Relaxed structures: KLiMn3O6

Hydrostatic pressure was applied to KLiMn3O6. The atoms and the lattice relaxed at each pressure.

KLiMn3O6 (C2), at 4 GPa, spin-polarized, relaxed in PBEsol (VASP):
{"group": "C2", "cell": {"a": 5.31, "b": 8.364, "c": 5.658, "beta": 105.27}, "sites": [["K", "2b", 0, 0.3314, 0.5], ["Li", "2b", 0, 0.6921, 0.5], ["Mn", "2a", 0, 0.161, 0], ["Mn", "2a", 0, 0.5021, 0], ["Mn", "2a", 0, 0.83, 0], ["O", "4c", 0.1638, 0.6646, 0.2113], ["O", "4c", 0.1964, 0.9992, 0.1862], ["O", "4c", 0.226, 0.3278, 0.1669]]}

KLiMn3O6 (C2), at 8 GPa, spin-polarized, relaxed in PBEsol (VASP):
{"group": "C2", "cell": {"a": 5.255, "b": 8.307, "c": 5.569, "beta": 105.61}, "sites": [["K", "2b", 0, 0.3308, 0.5], ["Li", "2b", 0, 0.6905, 0.5], ["Mn", "2a", 0, 0.1619, 0], ["Mn", "2a", 0, 0.5016, 0], ["Mn", "2a", 0, 0.8303, 0], ["O", "4c", 0.1676, 0.6639, 0.2132], ["O", "4c", 0.1995, 0.0003, 0.1898], ["O", "4c", 0.2296, 0.3283, 0.1719]]}

KLiMn3O6 (C2), at 12 GPa, spin-polarized, relaxed in PBEsol (VASP):
{"group": "C2", "cell": {"a": 5.206, "b": 8.259, "c": 5.491, "beta": 105.95}, "sites": [["K", "2b", 0, 0.3298, 0.5], ["Li", "2b", 0, 0.6871, 0.5], ["Mn", "2a", 0, 0.163, 0], ["Mn", "2a", 0, 0.5012, 0], ["Mn", "2a", 0, 0.8309, 0], ["O", "4c", 0.1708, 0.6633, 0.2146], ["O", "4c", 0.2027, 0.0017, 0.1932], ["O", "4c", 0.2331, 0.329, 0.1765]]}
